Hexagonal Zr4GaSnN2 from first principles

The starting structure is a calculated one from the Open Quantum Materials Database.

Structure relaxed by r2SCAN in our DFT code. Relaxed separately: PBEsol (our DFT code) and the machine-learned potential MACE-MPA-0.

Computing times, on virtual CPUs of a shared Intel Xeon server
Method | k-points | One run
r2SCAN (our DFT code) | 14×14×3 | 90 s on 1 CPU
PBEsol (our DFT code) | 14×14×3 | 68 s on 1 CPU
SCAN+rVV10 (VASP) | 14×14×3 | not given
r2SCAN+SOC (our DFT code) | 14×14×3 | 3.5 min on 2 CPUs
HSE06 (our DFT code) | 11×11×3 | 2.3 min on 6 CPUs
MACE-MPA-0 | n/a | under 1 s on 1 CPU
One run is the wall time to compute the 8-atom cell from scratch, at fixed geometry with those k-points, plus any analysis of its bands, orbitals and charges, which differs between methods.

The resistivity is only the part that phonons cause in a perfect, ordered crystal, by the Boltzmann equation with harmonic phonons and no thermal expansion. In tests, half of 74 compounds measured 1.1 to 2 times r2SCAN's value, or 1.2 to 2.1 times PBEsol's, in part from their defects. A quarter measured more, carbides often several times as much, and a few about a third less than was computed. The mean over directions is the inverse of the mean conductivity, and is near a polycrystal's value. The density of states is a broadened average over interpolated bands, and can be 20% or more from the value at the Fermi level itself.

The crystal is hexagonal (P-6m2). Its primitive cell in fractional coordinates:
a, b, c = 3.281, 3.281, 14.315 Å; α, β, γ = 90°, 90°, 120°
N 0.6667 0.3333 0.2418
N 0.6667 0.3333 0.7582
Ga 0 0 0
Zr 0 0 0.3321
Zr 0 0 0.6679
Zr 0.3333 0.6667 0.1552
Zr 0.3333 0.6667 0.8448
Sn 0.3333 0.6667 0.5

Property | r2SCAN | PBEsol | MACE-MPA-0
Formation energy (eV/atom) | −1.247 | −1.276 | −1.152
Volume per atom (Å³) | 16.68 | 16.30 | 16.80
Resistivity from phonons at 300 K (mean over directions), in μΩ cm | 31.9 | 28.6 | n/a
Bulk modulus (GPa) | n/a | 156 | 153
Density of states at E_F (states/eV per atom) | 0.43 | 0.44 | n/a
Shear modulus (GPa) | n/a | 88 | 74
Debye temperature from elasticity (K) | n/a | 450 | 416

It has no band gap in r2SCAN, and the states at the Fermi level are mainly Zr d. It has none in HSE06 either.

At 0 K, r2SCAN finds no imaginary vibration in a supercell of 400 atoms.